Relaxed structures: Ga2Al3AsSb4

One point defect at a time was put into Ga2Al3AsSb4: As-on-Al antisite (site 2 of 3); Ga vacancy (next to 4 Sb); Sb vacancy (site 2 of 4). The perfect cell has 30 atoms. Its lattice was held, and the atoms relaxed.

Ga2Al3AsSb4 (Cm), relaxed in PBEsol (VASP):
{"group": "Cm", "cell": {"a": 7.411, "b": 4.279, "c": 17.663, "beta": 98.04}, "sites": [["Al", "2a", 0.0965, 0.5, 0.79], ["Al", "2a", 0.3014, 0.5, 0.4045], ["Al", "2a", 0.4989, 0.5, 0.9961], ["As", "2a", 0.2499, 0, 0.7503], ["Ga", "2a", 0.2031, 0, 0.6092], ["Ga", "2a", 0.4001, 0, 0.2003], ["Sb", "2a", 0.0495, 0, 0.1485], ["Sb", "2a", 0.1477, 0.5, 0.9427], ["Sb", "2a", 0.3524, 0.5, 0.5569], ["Sb", "2a", 0.4504, 0, 0.3514]]}

A neutral As-on-Al antisite (site 2 of 3) in Ga2Al3AsSb4 (Cm), 30-atom cell, relaxed in PBEsol (VASP):
30
Lattice="0 -7.4114 0 -6.4185 -3.7057 0 2.1395 -1.2352 -17.489" pbc="T T T"
Al -2.145 -8.644 -17.405
Al -4.273 -4.935 -17.406
Al -0.003 -4.949 -17.406
Sb -4.28 -9.88 -16.487
Sb -2.142 -6.176 -16.487
Sb 0 -2.471 -16.437
Al -4.28 -9.881 -13.825
Al -2.141 -6.176 -13.825
As 0.001 -2.471 -13.717
As -4.128 -7.499 -13.124
As -0.002 -7.24 -13.128
As -2.289 -3.789 -13.128
Ga -4.258 -7.424 -10.674
Ga -0.002 -7.392 -10.679
Ga -2.157 -3.714 -10.679
Sb -4.293 -4.948 -9.766
Sb -0.001 -4.925 -9.766
Sb -2.124 -8.656 -9.75
Al -2.133 -8.65 -7.077
Al -4.287 -4.944 -7.094
Al -0.002 -4.933 -7.094
Sb -4.285 -9.884 -6.159
Sb -2.141 -6.17 -6.159
Sb 0.004 -2.473 -6.135
Ga -4.286 -9.888 -3.511
Ga -2.137 -6.167 -3.511
Ga 0.01 -2.477 -3.492
Sb -4.26 -7.422 -2.588
Sb -0.012 -7.416 -2.588
Sb -2.141 -3.693 -2.588

A neutral Ga vacancy (next to 4 Sb) in Ga2Al3AsSb4 (Cm), 30-atom cell, relaxed in PBEsol (VASP):
29
Lattice="0 -7.4114 0 -6.4185 -3.7057 0 2.1395 -1.2352 -17.489" pbc="T T T"
Sb -4.326 -9.845 -16.562
Sb -2.221 -6.129 -16.567
Sb -0.055 -2.449 -16.562
Al -4.284 -9.873 -13.867
Al -2.165 -6.161 -13.867
Al -0.01 -2.47 -13.867
As -4.294 -7.408 -13.123
As -0.01 -7.406 -13.146
As -2.15 -3.695 -13.123
Ga 0.025 -7.426 -10.652
Ga -4.262 -7.42 -10.634
Ga -2.123 -3.716 -10.634
Sb -2.125 -8.638 -9.686
Sb -4.26 -4.952 -9.67
Sb 0 -4.958 -9.686
Al -2.062 -8.623 -6.981
Al -4.147 -5.017 -6.951
Al 0.018 -5.02 -6.981
Sb -4.207 -9.916 -6.083
Sb 0.065 -2.516 -6.083
Sb -2.052 -6.227 -5.821
Ga -4.282 -9.871 -3.372
Ga -0.011 -2.474 -3.372
Sb -0.354 -7.207 -2.795
Sb -3.975 -7.202 -2.728
Sb -2.168 -4.074 -2.728
Al -0.09 -7.36 -0.08
Al -4.32 -7.365 -0.047
Al -2.2 -3.693 -0.047

A neutral Sb vacancy (site 2 of 4) in Ga2Al3AsSb4 (Cm), 30-atom cell, relaxed in PBEsol (VASP):
29
Lattice="0 -7.4114 0 -6.4185 -3.7057 0 2.1395 -1.2352 -17.489" pbc="T T T"
Al -2.145 -8.664 -17.433
Al 2.121 -8.642 -17.393
Al 0.008 -4.935 -17.433
Sb -2.133 -6.185 -16.455
Sb -4.283 -9.867 -16.416
Sb -0.02 -2.483 -16.415
Al -4.287 -9.878 -13.678
Al -2.146 -6.178 -13.702
Al -0.014 -2.474 -13.677
As -4.284 -7.354 -12.921
As 0.037 -7.438 -12.926
As -2.198 -3.739 -12.917
Ga 0.27 -7.572 -10.378
Ga -4.289 -7.09 -10.371
Ga -2.438 -3.867 -10.365
Sb -2.149 -8.647 -9.702
Sb -0.012 -4.939 -9.702
Al -4.272 -4.945 -7.967
Al -2.143 -8.649 -7.055
Al -0.002 -4.941 -7.056
Sb -4.283 -10.07 -6.342
Sb -2.295 -6.09 -6.334
Sb 0.159 -2.378 -6.342
Ga -4.287 -9.966 -3.65
Ga -2.203 -6.144 -3.643
Ga 0.064 -2.429 -3.65
Sb -4.283 -7.466 -2.67
Sb -2.099 -3.683 -2.669
Sb -0.04 -7.394 -2.639
